Crystal record: Ga3In2S2 (R-3m)

Ga3In2S2 was derived from Rh3In2S2 (R-3m) by replacing Rh by Ga.

r2SCAN: meta-GGA DFT, gave the structure
PBEsol: plane-wave DFT, relaxed for itself
PET-OMAD-S: machine-learned potential, relaxed for itself
r2SCAN+D3(BJ): meta-GGA DFT, relaxed for itself

Computing times, on virtual CPUs of a shared AMD EPYC server
Method | k-points | One run
r2SCAN | 8×8×8 | 46 s on 1 CPU
PBEsol | 8×8×8 | 24 s on 1 CPU
r2SCAN+D3(BJ) | 8×8×8 | 29 s on 1 CPU
HSE06 | 8×8×8 | 51 s on 8 CPUs
PET-OMAD-S | n/a | under 1 s on 1 CPU
One run is the wall time to compute the 7-atom cell from scratch, at fixed geometry with those k-points, plus any analysis of its bands, orbitals and charges, which differs between methods.

A machine-learned potential finds that this structure, once disturbed, distorts and gains at least 158 meV per atom. The formation energy's elemental references include the S8 molecule. The density of states is a broadened average over interpolated bands, and can be 20% or more from the value at the Fermi level itself.

Formation energy (eV/atom): r2SCAN gives −0.050, PBEsol gives −0.060, PET-OMAD-S gives −0.065, r2SCAN+D3(BJ) gives −0.090
Volume per atom (Å³): r2SCAN gives 20.51, PBEsol gives 20.02, PET-OMAD-S gives 20.18, r2SCAN+D3(BJ) gives 20.08
Bulk modulus (GPa): PBEsol gives 59, PET-OMAD-S gives 57
Density of states at E_F (states/eV per atom): r2SCAN gives 0.30, PBEsol gives 0.32, r2SCAN+D3(BJ) gives 0.29
Highest phonon at Γ (cm⁻¹): PBEsol gives 212, PET-OMAD-S gives 222

It has no band gap in r2SCAN. It has none in HSE06 either.

At 0 K, PBEsol finds it unstable, with imaginary vibration at the zone centre (down to 81i cm⁻¹).

The crystal is trigonal (R-3m). Its primitive cell in POSCAR format:
Ga3In2S2
1.0
2.8947 1.6713 4.9463
-2.8947 1.6713 4.9463
0 -3.3426 4.9463
S Ga In
2 3 2
Direct
0.3081 0.3081 0.3081
0.6919 0.6919 0.6919
0 0 0.5
0.5 0 0
0 0.5 0
0 0 0
0.5 0.5 0.5